Relaxed structures: SnGeO4

Films of SnGeO4 with (110) faces were cut to different thicknesses. Each has the bulk's composition, and bare surfaces. Indices refer to the conventional cell of the ordered crystal (I41md). On the tetragonal axes of the simpler crystal in which Ge and Sn aren't told apart, (110) is of the type {100}. The in-plane lattice was held at the bulk's, and all atoms relaxed.

The (110) surface of SnGeO4 (I41md), 4.7 Å film, relaxed in PBE (GPAW):
12
Lattice="5.5871 0.002 0 -2.2142 5.1297 0 0 0 17.1476" pbc="T T F"
O 3.085 1.818 6.425
O -1.012 4.194 6.389
Sn 2.638 0.09 7.364
Ge 4.301 2.723 7.463
O 0.524 3.203 8.092
O 4.484 0.804 8.221
O 3.376 3.369 8.927
O 1.631 0.638 9.056
Ge 5.408 0.158 9.685
Sn 1.531 2.654 9.784
O 1.978 4.382 10.722
O 0.095 1.63 10.758

The (110) surface of SnGeO4 (I41md), 7.0 Å film, relaxed in PBE (GPAW):
18
Lattice="5.5871 0.002 0 -2.2142 5.1297 0 0 0 19.4869" pbc="T T F"
O 3.188 1.771 6.435
O -0.893 4.11 6.384
Sn 2.757 0.025 7.35
Ge 4.41 2.652 7.482
O 0.582 3.178 8.137
O 4.537 0.757 8.294
O 1.605 0.661 8.907
O 3.379 3.386 8.886
Ge 0.011 0.017 9.743
Sn 1.671 2.543 9.743
O -0.03 1.735 10.58
O 1.768 4.445 10.601
O -1.105 4.465 11.193
O 2.686 1.794 11.35
Ge 0.685 5.1 12.005
Sn -1.07 2.541 12.137
O 4.127 0.81 13.103
O 0.361 3.629 13.052

The (110) surface of SnGeO4 (I41md), 9.4 Å film, relaxed in PBE (GPAW):
24
Lattice="5.5871 0.002 0 -2.2142 5.1297 0 0 0 21.8262" pbc="T T F"
O 3.133 1.81 6.433
O -0.94 4.142 6.369
Sn 2.693 0.065 7.349
Ge 4.363 2.689 7.472
O 0.534 3.215 8.132
O 4.467 0.801 8.298
O 1.527 0.697 8.892
O 3.35 3.425 8.886
Ge 5.52 0.058 9.73
Sn 1.632 2.585 9.74
O -0.016 1.733 10.611
O 1.777 4.443 10.64
O 2.777 1.734 11.215
O -1.016 4.442 11.186
Ge 2.726 0.057 12.096
Sn 4.425 2.586 12.086
O 4.321 0.698 12.934
O 0.557 3.424 12.94
O 1.673 0.8 13.528
O 3.328 3.216 13.694
Ge 1.569 2.688 14.354
Sn 5.487 0.066 14.478
O 0.339 1.809 15.394
O 1.853 4.143 15.458
